Relaxed structures: Nb2CrFe3

In Nb2CrFe3, one Cr atom in 4 was replaced by Cu, Mo or Sb. All runs used one cell of 24 atoms, in which the atoms and the lattice relaxed.

Nb2CrFe3 (R-3m), relaxed in HSE06:
{"group": "R-3m", "cell": {"a": 4.875, "c": 10.97}, "sites": [["Cr", "3a", 0, 0, 0], ["Fe", "9d", 0, 0.5, 0.5], ["Nb", "6c", 0, 0, 0.371]]}

Nb2CrFe3 (R-3m), relaxed in HSE12s (doubtful: it relaxed to a cell whose proportions differ from the given one's by over 8%):
{"group": "R-3m", "cell": {"a": 5.008, "c": 10.523}, "sites": [["Cr", "3a", 0, 0, 0], ["Fe", "9d", 0, 0.5, 0.5], ["Nb", "6c", 0, 0, 0.3715]]}

Cu substituting for Cr in Nb2CrFe3 (R-3m), 1 in 4, spin-polarized, relaxed in PBEsol:
{"group": "R-3m", "cell": {"a": 9.562, "c": 11.53}, "sites": [["Cr", "9e", 0, 0.5, 0], ["Cu", "3a", 0, 0, 0], ["Fe", "18g", 0, 0.2501, 0.5], ["Fe", "18h", 0.0832, 0.1665, 0.1717], ["Nb", "6c", 0, 0, 0.3769], ["Nb", "18h", 0.0037, 0.5019, 0.6248]]}

Mo substituting for Cr in Nb2CrFe3 (R-3m), 1 in 4, relaxed in PBEsol:
{"group": "R-3m", "cell": {"a": 9.687, "c": 11.319}, "sites": [["Cr", "9e", 0, 0.5, 0], ["Fe", "18g", 0, 0.2496, 0.5], ["Fe", "18h", 0.0847, 0.1694, 0.1713], ["Mo", "3a", 0, 0, 0], ["Nb", "6c", 0, 0, 0.376], ["Nb", "18h", 0.0034, 0.5017, 0.3742]]}

Mo substituting for Cr in Nb2CrFe3 (R-3m), 1 in 4, relaxed in HSE06:
{"group": "R-3m", "cell": {"a": 9.804, "c": 11.039}, "sites": [["Cr", "9e", 0, 0.5, 0], ["Fe", "18g", 0, 0.2493, 0.5], ["Fe", "18h", 0.085, 0.17, 0.1729], ["Mo", "3a", 0, 0, 0], ["Nb", "6c", 0, 0, 0.3715], ["Nb", "18h", 0.0028, 0.5014, 0.3714]]}

Mo substituting for Cr in Nb2CrFe3 (R-3m), 1 in 4, relaxed in HSE12s:
{"group": "R-3m", "cell": {"a": 9.949, "c": 10.779}, "sites": [["Cr", "9e", 0, 0.5, 0], ["Fe", "18g", 0, 0.2486, 0.5], ["Fe", "18h", 0.0856, 0.1713, 0.1724], ["Mo", "3a", 0, 0, 0], ["Nb", "6c", 0, 0, 0.3661], ["Nb", "18h", 0.0023, 0.5012, 0.3709]]}

Sb substituting for Cr in Nb2CrFe3 (R-3m), 1 in 4, spin-polarized, relaxed in PBEsol:
{"group": "R-3m", "cell": {"a": 9.674, "c": 11.559}, "sites": [["Cr", "9e", 0, 0.5, 0], ["Fe", "18g", 0, 0.2491, 0.5], ["Fe", "18h", 0.0857, 0.1714, 0.1786], ["Nb", "6c", 0, 0, 0.378], ["Nb", "18h", 0.0036, 0.5018, 0.3752], ["Sb", "3a", 0, 0, 0]]}
